Crystal record: CuP2WSe6 (C2)

CuP2WSe6 was derived from CuP2CrSe6 (C2) by replacing Cr by W.

Structure relaxed by r2SCAN+rVV10 in the program VASP. Also run on that structure: LDA (GPAW). Relaxed separately: rev-vdW-DF2 (VASP).

Computing times, on virtual CPUs of a shared AMD EPYC server
Method | k-points | One run
r2SCAN+rVV10 (VASP) | 6×6×5 | not given
rev-vdW-DF2 (VASP) | 6×6×5 | not given
LDA (GPAW) | 6×6×5 | 4.2 min on 2 CPUs
r2SCAN (VASP) | 6×6×5 | not given
MVS (VASP) | 6×6×5 | not given
One run is the wall time to compute the 10-atom cell from scratch, at fixed geometry with those k-points, plus any analysis of its bands, orbitals and charges, which differs between methods.

The formation energy's elemental references include orthorhombic P. The density of states is a broadened average over interpolated bands, and can be 20% or more from the value at the Fermi level itself. A review of the runs doubts the band gap, density of states, formation energy and volume per atom, as a missing or small moment may come from starting with too little spin, or none.

The crystal is monoclinic (C2). Its primitive cell in POSCAR format:
CuP2WSe6
1.0
3.1472 -5.5512 0
3.1472 5.5512 0
-2.0294 0 6.3346
P W Cu Se
2 1 1 6
Direct
0.7251 0.38 0.1735
0.62 0.2749 0.8265
0.3463 0.6537 0
0.9934 0.0066 0
0.3956 0.0514 0.2351
0.9486 0.6044 0.7649
0.7364 0.7503 0.2466
0.2497 0.2636 0.7534
0.5862 0.8976 0.7523
0.1024 0.4138 0.2477

Property | r2SCAN+rVV10 | rev-vdW-DF2 | LDA
Formation energy (eV/atom) | −0.067 | −0.017 | n/a
Volume per atom (Å³) | 22.13 | 22.23 | n/a
Density of states at E_F (states/eV per atom) | 0.51 | 0.59 | 0.59

It has no band gap in r2SCAN+rVV10, and the states at the Fermi level are mainly W d and Se p. The hybrid HSE06 in the program VASP has no result, as it failed a test of convergence.